Crystal record: BaCo2Bi2O (P4/mmm)

BaCo2Bi2O was built from BaCr2Bi2O (P4/mmm; itself made from BaTi2Sb2O by substitution) by replacing Cr by Co.

PBE: plane-wave DFT (VASP), gave the structure
HSEsol: hybrid DFT (VASP), at the PBE geometry
MACE-MPA-0: machine-learned potential, relaxed for itself
LAK: meta-GGA DFT (VASP), at the PBE geometry

Computing times, on virtual CPUs of a shared server
Method | k-points | One run
PBE (VASP) | 10×10×5 | 3.2 min on 12 CPUs
LAK (VASP) | 10×10×5 | 16 min on 16 CPUs
HSEsol (VASP) | 5×5×3 | 38 min on 16 CPUs
MACE-MPA-0 | n/a | under 1 s on 1 CPU
One run is the wall time to compute the 6-atom cell from scratch, at fixed geometry with those k-points, plus any analysis of its bands, orbitals and charges, which differs between methods.

The density of states is a broadened average over interpolated bands, and can be 20% or more from the value at the Fermi level itself. The spins were started parallel, and another order may lie lower.

data_BaCo2Bi2O
_symmetry_space_group_name_H-M 'P4/mmm'
_symmetry_Int_Tables_number 123
_cell_length_a 3.833
_cell_length_b 3.833
_cell_length_c 9.279
_cell_angle_alpha 90
_cell_angle_beta 90
_cell_angle_gamma 90
loop_
_atom_site_label
_atom_site_fract_x
_atom_site_fract_y
_atom_site_fract_z
O1 0 0 0.5
Co1 0 0.5 0.5
Ba1 0 0 0
Bi1 0.5 0.5 0.2721

Formation energy (eV/atom): PBE gives −0.302
Spin moment per atom (μB): PBE gives 0.56, HSEsol gives 0.68, LAK gives 0.81
Volume per atom (Å³): PBE gives 22.72, MACE-MPA-0 gives 24.72
Bulk modulus (GPa): MACE-MPA-0 gives 52
Density of states at E_F (states/eV per atom): PBE gives 1.07, LAK gives 0.48

It has no band gap in PBE, and the states at the Fermi level are mainly Co d.

At 0 K, MACE-MPA-0 finds it unstable, with imaginary vibration at the zone centre (down to 140i cm⁻¹).